Trigonal Zr4Nb2C3N3 from first principles

This crystal was modelled from Zr4Nb2C3N3 (P-3m1; itself made from ZrN by substitution) by rearranging the Zr and Nb atoms into a pattern of space group P3m1.

Method
Quantum ESPRESSO relaxed the cell in PBEsol, with GBRV 1.5 ultrasoft PBEsol pseudopotentials, cutoffs of 40 Ry for the orbitals and 320 Ry for the density, and Gaussian smearing of 0.1 eV. A copy was also relaxed with the machine-learned potential PET-OMat-S.

Computing times, on virtual CPUs of a shared server
Method | k-points | One run
PBEsol (Quantum ESPRESSO) | 11×11×2 | 2.4 min on 4 CPUs
TPSS (VASP) | 11×11×2 | not given
PET-OMat-S | n/a | under 1 s on 1 CPU
One run is the wall time to compute the 12-atom cell from scratch, at fixed geometry with those k-points, plus any analysis of its bands, orbitals and charges, which differs between methods.

The density of states is a broadened average over interpolated bands, and can be 20% or more from the value at the Fermi level itself. The formation energy's elemental references include diamond-cubic C.

Structure
The crystal is trigonal (P3m1). Its primitive cell in POSCAR format:
Zr4Nb2C3N3
1.0
1.6054 2.7807 0
1.6054 -2.7807 0
0 0 -15.7544
C N Zr Nb
3 3 4 2
Direct
0.3333 0.6667 0.1733
0.6667 0.3333 0.8312
0 0 0.5022
0 0 0.0022
0.3333 0.6667 0.6727
0.6667 0.3333 0.3439
0.6667 0.3333 0.0888
0.3333 0.6667 0.9157
0.6667 0.3333 0.5864
0 0 0.2576
0.3333 0.6667 0.425
0 0 0.7547

Stability
At 0 K, PET-OMat-S finds no imaginary vibration in a supercell of 48 atoms.

Properties
Method | Formation energy (eV/atom) | Volume per atom (Å³) | Bulk modulus (GPa) | Density of states within 0.4 eV of E_F (states/eV per atom)
PBEsol | −1.317 | 11.72 | n/a | 0.30
PET-OMat-S | −1.210 | 12.11 | 245 | n/a

It has no band gap in PBEsol, and the states at the Fermi level are mainly Nb d and Zr d.